Relaxed structures: TiWO5

Biaxial strain was applied to TiWO5 in the (001) plane. Positive strain is tensile. Indices refer to the conventional cell of the ordered crystal (Pmn21). The atoms and the rest of the lattice relaxed, so that the only stress is the imposed one.

TiWO5 (Pmn21), -0.5% biaxial strain in the (001) plane, relaxed in PBEsol (VASP):
{"group": "Pmn2_1", "cell": {"a": 3.773, "b": 3.832, "c": 12.61}, "sites": [["O", "2a", 0, 0.0083, 0.6739], ["O", "2a", 0, 0.4762, 0.1526], ["O", "2a", 0, 0.4991, 0.8529], ["O", "2a", 0, 0.9857, 0.0077], ["O", "2a", 0, 0.9972, 0.308], ["Ti", "2a", 0, 0.945, 0.8543], ["W", "2a", 0, 0.941, 0.1506]]}

TiWO5 (Pmn21), +0.5% biaxial strain in the (001) plane, relaxed in PBEsol (VASP):
{"group": "Pmn2_1", "cell": {"a": 3.81, "b": 3.871, "c": 12.51}, "sites": [["O", "2a", 0, 0.014, 0.6737], ["O", "2a", 0, 0.4746, 0.1531], ["O", "2a", 0, 0.501, 0.8514], ["O", "2a", 0, 0.9851, 0.0077], ["O", "2a", 0, 0.9979, 0.309], ["Ti", "2a", 0, 0.9403, 0.8534], ["W", "2a", 0, 0.9336, 0.1516]]}

TiWO5 (Pmn21), +1% biaxial strain in the (001) plane, relaxed in PBEsol (VASP):
{"group": "Pmn2_1", "cell": {"a": 3.829, "b": 3.89, "c": 12.461}, "sites": [["O", "2a", 0, 0.0164, 0.6737], ["O", "2a", 0, 0.4743, 0.1533], ["O", "2a", 0, 0.5019, 0.8508], ["O", "2a", 0, 0.9852, 0.0077], ["O", "2a", 0, 0.9985, 0.3095], ["Ti", "2a", 0, 0.938, 0.8529], ["W", "2a", 0, 0.9304, 0.1521]]}

TiWO5 (Pmn21), +1% biaxial strain in the (001) plane, other dimensions held, relaxed in PBEsol (VASP):
{"group": "Pmn2_1", "cell": {"a": 3.829, "b": 3.89, "c": 12.559}, "sites": [["O", "2a", 0, 0.0151, 0.6738], ["O", "2a", 0, 0.4762, 0.153], ["O", "2a", 0, 0.504, 0.8517], ["O", "2a", 0, 0.9855, 0.0081], ["O", "2a", 0, 0.9981, 0.3085], ["Ti", "2a", 0, 0.9404, 0.8533], ["W", "2a", 0, 0.9328, 0.1516]]}
